Relaxed structures: Sr2MnAsO6

One point defect at a time was put into Sr2MnAsO6: O vacancy (site 1 of 2); Mn vacancy. The perfect cell has 40 atoms. Its lattice was held, and the atoms relaxed.

Sr2MnAsO6 (I4/m), spin-polarized, relaxed in r2SCAN:
{"group": "I4/m", "cell": {"a": 5.363, "c": 7.937}, "sites": [["As", "2b", 0, 0, 0.5], ["Mn", "2a", 0, 0, 0], ["O", "4e", 0, 0, 0.273], ["O", "8h", 0.2266, 0.2659, 0.5], ["Sr", "4d", 0, 0.5, 0.25]]}

A neutral O vacancy (site 1 of 2) in Sr2MnAsO6 (I4/m), 40-atom cell, spin-polarized, relaxed in PBEsol:
{"group": "I4", "cell": {"a": 7.626, "c": 15.432}, "sites": [["As", "2a", 0, 0, 0.2519], ["As", "2a", 0, 0, 0.7566], ["As", "4b", 0, 0.5, 0.0019], ["Mn", "2a", 0, 0, 0.0015], ["Mn", "2a", 0, 0, 0.4975], ["Mn", "4b", 0, 0.5, 0.2498], ["O", "2a", 0, 0, 0.1333], ["O", "2a", 0, 0, 0.3699], ["O", "2a", 0, 0, 0.8688], ["O", "4b", 0, 0.5, 0.1192], ["O", "4b", 0, 0.5, 0.3818], ["O", "8c", 0.0042, 0.2425, 0.2526], ["O", "8c", 0.0044, 0.2325, 0.7364], ["O", "8c", 0.0048, 0.7418, 0.9991], ["O", "8c", 0.0053, 0.7496, 0.5053], ["Sr", "8c", 0.2422, 0.243, 0.1258], ["Sr", "8c", 0.2467, 0.7526, 0.3768]]}

A neutral O vacancy (site 1 of 2) in Sr2MnAsO6 (I4/m), 40-atom cell, spin-polarized, relaxed in r2SCAN:
{"group": "I4", "cell": {"a": 7.584, "c": 15.874}, "sites": [["As", "2a", 0, 0, 0.2521], ["As", "2a", 0, 0, 0.7581], ["As", "4b", 0, 0.5, 0.0019], ["Mn", "2a", 0, 0, 0.0018], ["Mn", "2a", 0, 0, 0.4953], ["Mn", "4b", 0, 0.5, 0.2495], ["O", "2a", 0, 0, 0.1366], ["O", "2a", 0, 0, 0.3679], ["O", "2a", 0, 0, 0.8664], ["O", "4b", 0, 0.5, 0.1158], ["O", "4b", 0, 0.5, 0.3854], ["O", "8c", 0.0095, 0.2415, 0.2531], ["O", "8c", 0.0096, 0.2309, 0.7362], ["O", "8c", 0.0131, 0.7396, 0.9995], ["O", "8c", 0.0146, 0.7491, 0.5048], ["Sr", "8c", 0.2415, 0.2432, 0.1256], ["Sr", "8c", 0.2462, 0.7526, 0.3774]]}

A neutral Mn vacancy in Sr2MnAsO6 (I4/m), 40-atom cell, spin-polarized, relaxed in PBEsol:
{"group": "I4/m", "cell": {"a": 7.626, "c": 15.432}, "sites": [["As", "4c", 0, 0.5, 0], ["As", "4e", 0, 0, 0.2543], ["Mn", "2b", 0, 0, 0.5], ["Mn", "4d", 0, 0.5, 0.25], ["O", "4e", 0, 0, 0.1412], ["O", "4e", 0, 0, 0.3732], ["O", "8g", 0, 0.5, 0.1265], ["O", "8h", 0.0106, 0.7257, 0], ["O", "8h", 0.0191, 0.7529, 0.5], ["O", "16i", 0.0347, 0.2488, 0.2548], ["Sr", "16i", 0.2402, 0.2408, 0.1201]]}

A neutral Mn vacancy in Sr2MnAsO6 (I4/m), 40-atom cell, spin-polarized, relaxed in r2SCAN:
{"group": "I4/m", "cell": {"a": 7.584, "c": 15.874}, "sites": [["As", "4c", 0, 0.5, 0], ["As", "4e", 0, 0, 0.255], ["Mn", "2b", 0, 0, 0.5], ["Mn", "4d", 0, 0.5, 0.25], ["O", "4e", 0, 0, 0.1451], ["O", "4e", 0, 0, 0.3727], ["O", "8g", 0, 0.5, 0.1269], ["O", "8h", 0.0119, 0.7247, 0], ["O", "8h", 0.0201, 0.752, 0.5], ["O", "16i", 0.0359, 0.2475, 0.2557], ["Sr", "16i", 0.2401, 0.2412, 0.1202]]}
